Relaxed structures: LiAg2

The outermost plane of Ag on both faces of a (001) film of LiAg2 was replaced by Cu, Cd or Au. The film has 12 atoms in its cell. They relaxed, at the in-plane lattice that an earlier step gave it.

A (001) film of LiAg2, about 14 Å thick ({0001} on the underlying hexagonal axes), relaxed in PBEsol (GPAW):
12
Lattice="2.8345 0 0 0 4.8472 0 0 0 24.6551" pbc="T T F"
Li 1.417 2.669 6.433
Ag 0 0.258 6.593
Ag 0 3.39 8.817
Ag 1.417 0.993 8.908
Li 1.417 4.213 11.116
Ag 0 1.801 11.258
Ag 0 3.693 13.397
Li 1.417 1.281 13.539
Ag 1.417 4.501 15.747
Ag 0 2.104 15.838
Ag 0 0.389 18.062
Li 1.417 2.825 18.222

A (001) film of LiAg2, about 14 Å thick ({0001} on the underlying hexagonal axes), with Cu for the outermost Ag, relaxed in PBEsol (GPAW):
12
Lattice="2.8345 0 0 0 4.8472 0 0 0 24.7165" pbc="T T F"
Li 1.417 2.624 6.552
Cu 0 0.216 6.864
Ag 1.417 0.981 8.927
Ag 0 3.379 8.861
Li 1.417 4.21 11.152
Ag 0 1.793 11.289
Ag 0 3.701 13.428
Li 1.417 1.284 13.565
Ag 1.417 4.513 15.789
Ag 0 2.116 15.856
Cu 0 0.431 17.853
Li 1.417 2.87 18.164

A (001) film of LiAg2, about 14 Å thick ({0001} on the underlying hexagonal axes), with Cd for the outermost Ag, relaxed in PBEsol (GPAW):
12
Lattice="2.8345 0 0 0 4.8472 0 0 0 24.7165" pbc="T T F"
Cd 0 0.084 6.491
Li 1.417 2.504 6.464
Ag 0 3.257 8.837
Ag 1.417 0.871 8.95
Li 1.417 4.121 11.12
Ag 0 1.722 11.315
Ag 0 3.772 13.401
Li 1.417 1.373 13.597
Ag 1.417 4.623 15.766
Ag 0 2.237 15.88
Cd 0 0.563 18.225
Li 1.417 2.99 18.253

A (001) film of LiAg2, about 14 Å thick ({0001} on the underlying hexagonal axes), with Au for the outermost Ag, relaxed in PBEsol (GPAW):
12
Lattice="2.8345 0 0 0 4.8472 0 0 0 24.7165" pbc="T T F"
Li 1.417 2.752 6.381
Au 0 0.338 6.602
Ag 1.417 1.046 8.949
Ag 0 3.441 8.852
Li 1.417 4.24 11.146
Ag 0 1.827 11.286
Ag 0 3.667 13.43
Li 1.417 1.254 13.571
Ag 1.417 4.448 15.767
Ag 0 2.053 15.864
Au 0 0.309 18.114
Li 1.417 2.742 18.336
